Crystal record: Cs2Na2TeS (P4mm)

Cs2Na2TeS was derived from CsNaSe (P4/nmm) by replacing Se by Te, then making a 1 + 1 superlattice of Te and S (100) planes.

Method
PBE: plane-wave DFT (Quantum ESPRESSO), gave the structure
G0W0@LDA: many-body GW (ABINIT), at the PBE geometry
PET-MAD-S 1.6: machine-learned potential, relaxed for itself
rSCAN: meta-GGA DFT (VASP), relaxed for itself

Computing times, on virtual CPUs of a shared server
Method | k-points | One run
PBE (Quantum ESPRESSO) | 5×5×3 | 2.2 min on 1 CPU
rSCAN (VASP) | 5×5×3 | not given
HSE06 (VASP) | 3×3×2 | not given
G0W0@LDA (ABINIT) | 2×2×2 | not given
PET-MAD-S 1.6 | n/a | under 1 s on 1 CPU
One run is the wall time to compute the 6-atom cell from scratch, at fixed geometry with those k-points, plus any analysis of its bands, orbitals and charges, which differs between methods.

The G0W0@LDA gap is rough, as its k-mesh is coarse. Spin-orbit coupling is left out of the properties listed below, though the crystal holds Te. The formation energy's elemental references include the S8 molecule.

Properties
Property | Method and value
Band gap (eV) | PBE gives 2.04, G0W0@LDA gives 3.06, rSCAN gives 2.60
Formation energy (eV/atom) | PBE gives −1.033, PET-MAD-S 1.6 gives −1.266, rSCAN gives −1.203
Volume per atom (Å³) | PBE gives 36.17, PET-MAD-S 1.6 gives 34.80, rSCAN gives 35.19
Mean static permittivity | PBE gives 10.8
Bulk modulus (GPa) | PET-MAD-S 1.6 gives 18
Harmonic-mean electron mass (m_e) | rSCAN gives 0.270
Harmonic-mean hole mass (m_e) | rSCAN gives 1.15
Long-wavelength refractive index | PBE gives 2.03
Shear modulus (GPa) | PET-MAD-S 1.6 gives 10

In PBE the gap is indirect; the valence edge is mainly Te p and S p.

Stability
At 0 K, PBE finds no imaginary vibration at the zone centre.

Structure
The crystal is tetragonal (P4mm). Its primitive cell in extended XYZ format, in Å:
6
Lattice="-5.0852 0 0 0 0 -5.0852 0 -8.3934 0" pbc="T T T"
Na -2.543 -8.249 -2.543
Na 0 -8.249 0
S -2.543 -6.759 0
Te 0 -1.69 -2.543
Cs 0 -5.578 -2.543
Cs -2.543 -3.049 0